Crystal record: Al2B4P5N (Cm)

This crystal was modelled from AlN (P63mc) by replacing 83.3% of the N by P in an ordered pattern, then replacing 66.7% of the Al by B in an ordered pattern.

Method
PBE: plane-wave DFT (VASP), gave the structure
HSE06: hybrid DFT (VASP), at the PBE geometry
PET-MAD-S 1.6: machine-learned potential, relaxed for itself

Computing times, on virtual CPUs of a shared server
Method | k-points | One run
PBE (VASP) | 5×5×5 | 2.6 min on 1 CPU
mBJ (VASP) | 5×5×5 | 1.8 min on 4 CPUs
HSE06 (VASP) | 3×3×3 | 2.2 min on 6 CPUs
PET-MAD-S 1.6 | n/a | under 1 s on 1 CPU
One run is the wall time to compute the 12-atom cell from scratch, at fixed geometry with those k-points, plus any analysis of its bands, orbitals and charges, which differs between methods.

The HSE06 k-mesh misses a band edge, which was reached by a step of 0.18 eV along the PBE bands. The formation energy's elemental references include orthorhombic P.

Structure
The crystal is monoclinic (Cm). Its primitive cell in extended XYZ format, in Å:
12
Lattice="4.9238 2.8859 0.0135 0 -5.7718 -0.027 0 -0.0255 -5.4693" pbc="T T T"
P 1.641 -4.639 -0.495
P 4.79 0.902 -0.784
P 3.416 -1.984 -0.798
P 4.719 -0.85 -3.511
P 3.488 -3.735 -3.524
N 1.641 -1.241 -3.208
Al 1.641 0.676 -2.771
Al 1.641 -1.071 -5.126
B 0.21 -1.846 -2.795
B 3.072 -1.846 -2.795
B 4.862 -0.901 -0.045
B 3.344 -3.787 -0.059

Properties
Property | Method and value
Band gap (eV) | PBE gives 0.95, HSE06 gives 1.69
Formation energy (eV/atom) | PBE gives −0.395, PET-MAD-S 1.6 gives −0.453
Volume per atom (Å³) | PBE gives 12.95, PET-MAD-S 1.6 gives 12.79
Bulk modulus (GPa) | PET-MAD-S 1.6 gives 154

In PBE the gap is indirect; the valence edge is mainly P p and B p.

Stability
At 0 K, PET-MAD-S 1.6 finds no imaginary vibration in a supercell of 24 atoms. Its PBE energy of mixing from Al6P5N and B6P5N in the P31m structure is +81 meV/atom.